Relaxed structures from a DFT study of H on O's site in Dy2O3 (Ia-3)

They can include metastable forms and reference structures, such as a clean host or a free molecule. Learned potentials proposed many of the starting structures, and made any amorphous part.

A periodic cell (Dy32HO47, net moment 1 μB), relaxed in DD-RSH-CAM:
80
Lattice="0 0 -10.5989 0 10.5989 0 10.5989 0 0" pbc="T T T"
Dy 10.591 5.312 -10.569
Dy 2.654 8.269 -10.59
O 3.797 1.372 -9.554
O 6.807 3.929 -9.572
O 9.107 9.236 -9.567
O 1.492 6.683 -9.535
O 9.556 1.496 -9.235
O 1.045 3.796 -9.218
O 6.338 6.793 -9.24
O 4.247 9.114 -9.228
O 6.673 1.051 -9.117
O 3.932 4.255 -9.117
O 9.218 6.369 -9.091
O 1.367 9.573 -9.093
Dy 5.303 2.66 -8.298
Dy 0.005 7.942 -8.29
Dy 2.321 5.306 -7.953
Dy 7.623 5.294 -7.957
Dy 8.274 10.597 -7.973
Dy 2.983 0.017 -7.938
Dy 0.005 2.644 -7.607
Dy 5.3 7.953 -7.624
O 9.244 4.236 -6.789
O 3.936 6.359 -6.802
O 6.666 9.557 -6.798
O 1.37 1.05 -6.71
O 4.256 1.521 -6.669
O 6.36 3.808 -6.69
O 1.05 6.79 -6.659
O 9.529 9.078 -6.687
O 9.102 1.344 -6.352
O 1.522 3.919 -6.399
O 6.814 6.68 -6.376
O 3.799 9.235 -6.357
Dy 10.556 10.502 -5.372
Dy 5.287 0.001 -5.308
Dy 2.659 2.378 -5.279
Dy 7.941 2.976 -5.311
Dy 5.333 5.319 -5.311
Dy 2.655 7.616 -5.302
Dy 7.934 8.265 -5.296
Dy 0.059 5.236 -5.244
O 6.779 1.361 -4.26
O 3.913 3.928 -4.327
O 1.499 9.269 -4.255
O 9.113 6.653 -4.249
H 0.936 1.365 -3.913
O 9.509 3.764 -3.927
O 4.251 6.786 -3.939
O 6.335 9.094 -3.934
O 3.874 1.052 -3.814
O 6.687 4.251 -3.807
O 1.38 6.402 -3.796
O 9.222 9.538 -3.82
Dy 5.305 2.65 -3.006
Dy 10.595 7.947 -2.981
Dy 7.615 0.002 -2.656
Dy 2.954 5.223 -2.712
Dy 8.287 5.299 -2.653
Dy 2.349 10.553 -2.614
Dy 0.051 2.747 -2.312
Dy 5.289 7.924 -2.317
O 9.244 1.056 -1.522
O 6.673 6.345 -1.507
O 3.928 9.542 -1.496
O 6.351 1.492 -1.381
O 4.252 3.791 -1.393
O 1.374 4.322 -1.397
O 9.546 6.804 -1.365
O 1.058 9.096 -1.361
O 1.505 1.386 -1.114
O 9.13 3.931 -1.055
O 3.788 6.657 -1.062
O 6.789 9.228 -1.054
Dy 5.303 0.004 -0.002
Dy 10.597 0.012 -0.021
Dy 7.963 2.311 -0.023
Dy 2.652 3.001 -0.004
Dy 5.292 5.298 -0.022
Dy 7.942 7.615 -0.004

A periodic cell (Dy32HO47, charge -1, net moment 2 μB), relaxed in DD-RSH-CAM:
80
Lattice="0 0 -10.5989 0 10.5989 0 10.5989 0 0" pbc="T T T"
Dy 10.589 5.297 -10.59
Dy 2.655 8.267 -10.587
O 3.784 1.368 -9.559
O 6.802 3.931 -9.561
O 9.118 9.222 -9.565
O 1.481 6.683 -9.545
O 9.567 1.494 -9.244
O 1.044 3.797 -9.237
O 6.338 6.79 -9.235
O 4.249 9.115 -9.226
O 6.661 1.051 -9.12
O 3.929 4.25 -9.125
O 9.22 6.36 -9.085
O 1.371 9.561 -9.084
Dy 5.299 2.657 -8.289
Dy 10.598 7.952 -8.266
Dy 2.323 5.309 -7.966
Dy 8.27 10.587 -7.979
Dy 2.966 0.02 -7.929
Dy 7.629 5.28 -7.939
Dy 0.003 2.645 -7.618
Dy 5.298 7.949 -7.622
O 9.258 4.237 -6.777
O 3.936 6.355 -6.804
O 6.655 9.551 -6.807
O 1.348 1.063 -6.704
O 4.24 1.515 -6.675
O 6.371 3.789 -6.676
O 1.063 6.796 -6.665
O 9.521 9.11 -6.666
O 9.059 1.363 -6.455
O 1.54 3.927 -6.43
O 6.81 6.672 -6.375
O 3.791 9.234 -6.362
Dy 5.281 0.003 -5.312
Dy 10.492 0.023 -5.267
Dy 2.639 2.368 -5.268
Dy 8.006 2.941 -5.256
Dy 5.336 5.301 -5.311
Dy 2.645 7.631 -5.301
Dy 7.944 8.265 -5.3
Dy 0.08 5.237 -5.246
O 6.726 1.372 -4.283
O 3.902 3.928 -4.318
O 9.121 6.66 -4.261
O 1.477 9.269 -4.242
H 1.151 1.347 -3.916
O 9.508 3.885 -3.899
O 4.256 6.792 -3.943
O 6.333 9.105 -3.942
O 3.89 1.048 -3.805
O 6.683 4.256 -3.795
O 1.394 6.41 -3.8
O 9.2 9.462 -3.794
Dy 5.301 2.651 -3.01
Dy 0 7.941 -2.982
Dy 7.654 0.048 -2.7
Dy 2.947 5.225 -2.713
Dy 8.285 5.319 -2.656
Dy 2.35 10.545 -2.625
Dy 10.58 2.678 -2.378
Dy 5.301 7.938 -2.323
O 6.663 6.358 -1.496
O 3.937 9.534 -1.493
O 9.226 1.027 -1.442
O 6.351 1.504 -1.385
O 4.244 3.794 -1.391
O 1.36 4.302 -1.43
O 9.543 6.802 -1.36
O 1.065 9.086 -1.355
O 1.493 1.375 -1.129
O 9.113 3.917 -1.066
O 3.788 6.657 -1.059
O 6.804 9.239 -1.058
Dy 0.005 0.004 -0.011
Dy 5.308 0.006 -0.013
Dy 7.962 2.306 -0.013
Dy 2.633 2.993 -0.027
Dy 5.291 5.296 -0.021
Dy 7.942 7.619 -0.001
